Relaxed structures: BaSrTiSnO6

In BaSrTiSnO6, one Ba atom in 4 was replaced by Na, K or La. All runs used one cell of 40 atoms, in which the atoms and the lattice relaxed.

BaSrTiSnO6 (F-43m), relaxed in LDA:
{"group": "F-43m", "cell": {"a": 7.947}, "sites": [["Ba", "4b", 0, 0, 0.5], ["O", "24g", 0.0063, 0.25, 0.25], ["Sn", "4d", 0.25, 0.25, 0.75], ["Sr", "4a", 0, 0, 0], ["Ti", "4c", 0.25, 0.25, 0.25]]}

Na substituting for Ba in BaSrTiSnO6 (F-43m), 1 in 4, relaxed in LDA:
40
Lattice="-5.5904 -3.2272 4.5648 5.5896 -3.2273 4.5638 -0.0005 6.489 4.5887" pbc="T T T"
Sr 0.003 0.001 0.032
O -1.235 0.813 2.209
Ba -2.792 -1.618 2.314
Ba 2.797 -1.614 2.316
Ba 0.002 3.243 2.328
O 0.002 -1.604 2.382
O 1.493 0.75 2.473
Ti -0.003 0.007 3.515
O -1.509 -0.644 4.485
Sr 0.001 -3.23 4.597
Sr -2.794 1.633 4.612
O 0.006 1.603 4.555
Sr 2.797 1.623 4.603
O 1.223 -0.875 4.675
Sn -2.776 -1.597 5.749
Sn 2.78 -1.599 5.752
Sn 0.004 3.232 5.764
O -1.218 -2.38 6.784
O -4.019 2.462 6.784
O 1.594 2.466 6.764
O 0.001 -4.789 6.887
O -2.817 0.05 6.932
Na 0.008 0.026 6.899
O 2.817 0.053 6.928
O 1.511 -2.482 7.063
O -1.284 2.35 7.06
O 4.292 2.396 7.068
Ti 0.007 -3.172 8.009
Ti -2.75 1.609 8.026
Ti 2.754 1.616 8.016
O 1.286 0.965 9.045
O -1.492 -3.895 9.063
O -4.29 0.986 9.084
O 1.24 -4.126 9.209
O 0.002 -1.65 9.157
O 4.025 0.736 9.238
O -2.754 3.224 9.152
O 2.761 3.222 9.154
O -1.589 0.721 9.251
Sn 0 0.024 10.301

K substituting for Ba in BaSrTiSnO6 (F-43m), 1 in 4, relaxed in LDA:
40
Lattice="-5.6054 -3.2357 4.5758 5.6202 -3.2453 4.5871 -0.0009 6.4725 4.5754" pbc="T T T"
Sr -0.007 0 0.045
Ba -2.812 -1.613 2.331
Ba 2.804 -1.621 2.339
O 0.077 -1.524 2.286
O -1.378 0.77 2.349
Ba -0.002 3.237 2.336
O 1.386 0.884 2.452
Ti -0.003 0 3.515
O -1.336 -0.931 4.527
Sr -0.005 -3.241 4.623
O 1.396 -0.751 4.584
Sr -2.811 1.617 4.622
O -0.16 1.56 4.613
Sr 2.805 1.61 4.631
Sn -2.789 -1.609 5.773
Sn 2.793 -1.614 5.779
Sn -0.003 3.219 5.773
O 0.08 -4.758 6.857
O -1.379 -2.487 6.942
K 0.001 -0.002 6.915
O -2.752 0.11 6.853
O 2.913 0.097 6.867
O -4.191 2.395 6.941
O 1.439 2.398 6.944
O 1.401 -2.374 7.046
O -1.442 2.525 7.025
O 4.187 2.501 7.027
Ti -2.777 1.602 8.044
Ti 0.005 -3.207 8.05
Ti 2.78 1.596 8.05
O -1.323 -4.164 9.132
O -4.125 0.687 9.132
O 1.392 -4.002 9.184
O -0.142 -1.711 9.241
O 1.509 0.685 9.151
O -1.425 0.875 9.188
O 4.205 0.869 9.182
O -2.944 3.168 9.217
O 2.654 3.166 9.22
Sn 0.005 -0.005 10.33

La substituting for Ba in BaSrTiSnO6 (F-43m), 1 in 4, spin-polarized, relaxed in LDA:
{"group": "R3", "cell": {"a": 11.247, "c": 13.682}, "sites": [["Ba", "9b", 0, 0.4985, 0.5026], ["La", "3a", 0, 0, 0.5019], ["O", "9b", 0.0031, 0.2638, 0.5049], ["O", "9b", 0.0034, 0.7784, 0.5039], ["O", "9b", 0.0602, 0.1652, 0.6629], ["O", "9b", 0.0613, 0.6708, 0.6669], ["O", "9b", 0.0679, 0.9037, 0.1732], ["O", "9b", 0.1064, 0.4357, 0.6678], ["O", "9b", 0.1579, 0.0562, 0.3402], ["O", "9b", 0.1727, 0.1008, 0.8363], ["Sn", "3a", 0, 0, 0.7526], ["Sn", "9b", 0.0002, 0.5007, 0.7524], ["Sr", "3a", 0, 0, 0.0031], ["Sr", "9b", 0.166, 0.3336, 0.3362], ["Ti", "3a", 0, 0, 0.2536], ["Ti", "9b", 0.0011, 0.4995, 0.2524]]}
